Relaxed structures: Ag2ZnBr4

In Ag2ZnBr4, a fraction x of the Ag atoms was replaced by Li. Every composition used one cell of 7 atoms with 2 of these sites, and the atoms and the lattice relaxed.

Ag2ZnBr4 (I-4), relaxed in HSE06 (our DFT code):
{"group": "I-4", "cell": {"a": 5.999, "c": 12.155}, "sites": [["Ag", "2a", 0, 0, 0], ["Ag", "2d", 0, 0.5, 0.75], ["Br", "8g", 0.2172, 0.2405, 0.3793], ["Zn", "2b", 0, 0, 0.5]]}

Ag2ZnBr4 (I-4), relaxed in LDA (VASP):
{"group": "I-4", "cell": {"a": 5.723, "c": 11.161}, "sites": [["Ag", "2a", 0, 0, 0], ["Ag", "2d", 0, 0.5, 0.75], ["Br", "8g", 0.2052, 0.26, 0.3697], ["Zn", "2b", 0, 0, 0.5]]}

Ag2ZnBr4 (I-4), relaxed in TM (VASP) (doubtful: it relaxed to a cell whose proportions differ from the given one's by over 8%):
{"group": "I-4", "cell": {"a": 5.954, "c": 10.956}, "sites": [["Ag", "2a", 0, 0, 0], ["Ag", "2d", 0, 0.5, 0.75], ["Br", "8g", 0.2008, 0.2577, 0.3695], ["Zn", "2b", 0, 0, 0.5]]}

Ag2ZnBr4 (I-4), relaxed in r2SCANh (VASP):
{"group": "I-4", "cell": {"a": 5.946, "c": 11.675}, "sites": [["Ag", "2a", 0, 0, 0], ["Ag", "2d", 0, 0.5, 0.75], ["Br", "8g", 0.2088, 0.2489, 0.375], ["Zn", "2b", 0, 0, 0.5]]}

Ag2ZnBr4 (I-4), relaxed in optB88-vdW (CP2K):
{"group": "I-4", "cell": {"a": 5.988, "c": 11.447}, "sites": [["Ag", "2a", 0, 0, 0], ["Ag", "2d", 0, 0.5, 0.75], ["Br", "8g", 0.1998, 0.2584, 0.37], ["Zn", "2b", 0, 0, 0.5]]}

LiAgZnBr4 (I-4), relaxed in PBEsol (our DFT code):
{"group": "I-4", "cell": {"a": 5.719, "c": 11.705}, "sites": [["Ag", "2d", 0, 0.5, 0.75], ["Br", "8g", 0.2213, 0.2597, 0.3789], ["Li", "2a", 0, 0, 0], ["Zn", "2b", 0, 0, 0.5]]}

LiAgZnBr4 (I-4), relaxed in r2SCAN (our DFT code):
{"group": "I-4", "cell": {"a": 5.775, "c": 11.961}, "sites": [["Ag", "2d", 0, 0.5, 0.75], ["Br", "8g", 0.2226, 0.2581, 0.3817], ["Li", "2a", 0, 0, 0], ["Zn", "2b", 0, 0, 0.5]]}

LiAgZnBr4 (I-4), relaxed in LDA (VASP):
{"group": "I-4", "cell": {"a": 5.616, "c": 11.261}, "sites": [["Ag", "2d", 0, 0.5, 0.75], ["Br", "8g", 0.2163, 0.2677, 0.3753], ["Li", "2a", 0, 0, 0], ["Zn", "2b", 0, 0, 0.5]]}

LiAgZnBr4 (I-4), relaxed in TM (VASP):
{"group": "I-4", "cell": {"a": 5.723, "c": 11.542}, "sites": [["Ag", "2d", 0, 0.5, 0.75], ["Br", "8g", 0.2171, 0.2675, 0.3784], ["Li", "2a", 0, 0, 0], ["Zn", "2b", 0, 0, 0.5]]}

LiAgZnBr4 (I-4), relaxed in r2SCANh (VASP):
{"group": "I-4", "cell": {"a": 5.754, "c": 11.997}, "sites": [["Ag", "2d", 0, 0.5, 0.75], ["Br", "8g", 0.223, 0.2587, 0.382], ["Li", "2a", 0, 0, 0], ["Zn", "2b", 0, 0, 0.5]]}

LiAgZnBr4 (I-4), relaxed in optB88-vdW (CP2K):
{"group": "I-4", "cell": {"a": 5.785, "c": 11.802}, "sites": [["Ag", "2d", 0, 0.5, 0.75], ["Br", "8g", 0.2157, 0.2697, 0.378], ["Li", "2a", 0, 0, 0], ["Zn", "2b", 0, 0, 0.5]]}

Li2ZnBr4 (I-4), relaxed in PBEsol (our DFT code):
{"group": "I-4", "cell": {"a": 5.669, "c": 11.513}, "sites": [["Br", "8g", 0.2344, 0.248, 0.375], ["Li", "2a", 0, 0, 0], ["Li", "2d", 0, 0.5, 0.75], ["Zn", "2b", 0, 0, 0.5]]}

Li2ZnBr4 (I-4), relaxed in r2SCAN (our DFT code):
{"group": "I-4", "cell": {"a": 5.723, "c": 11.621}, "sites": [["Br", "8g", 0.2369, 0.2452, 0.3763], ["Li", "2a", 0, 0, 0], ["Li", "2d", 0, 0.5, 0.75], ["Zn", "2b", 0, 0, 0.5]]}

Li2ZnBr4 (I-4), relaxed in LDA (VASP):
{"group": "I-4", "cell": {"a": 5.553, "c": 11.125}, "sites": [["Br", "8g", 0.2304, 0.2556, 0.3713], ["Li", "2a", 0, 0, 0], ["Li", "2d", 0, 0.5, 0.75], ["Zn", "2b", 0, 0, 0.5]]}

Li2ZnBr4 (I-4), relaxed in r2SCANh (VASP):
{"group": "I-4", "cell": {"a": 5.702, "c": 11.594}, "sites": [["Br", "8g", 0.2371, 0.246, 0.376], ["Li", "2a", 0, 0, 0], ["Li", "2d", 0, 0.5, 0.75], ["Zn", "2b", 0, 0, 0.5]]}

Li2ZnBr4 (I-4), relaxed in optB88-vdW (CP2K):
{"group": "I-4", "cell": {"a": 5.695, "c": 11.511}, "sites": [["Br", "8g", 0.2324, 0.2557, 0.3716], ["Li", "2a", 0, 0, 0], ["Li", "2d", 0, 0.5, 0.75], ["Zn", "2b", 0, 0, 0.5]]}
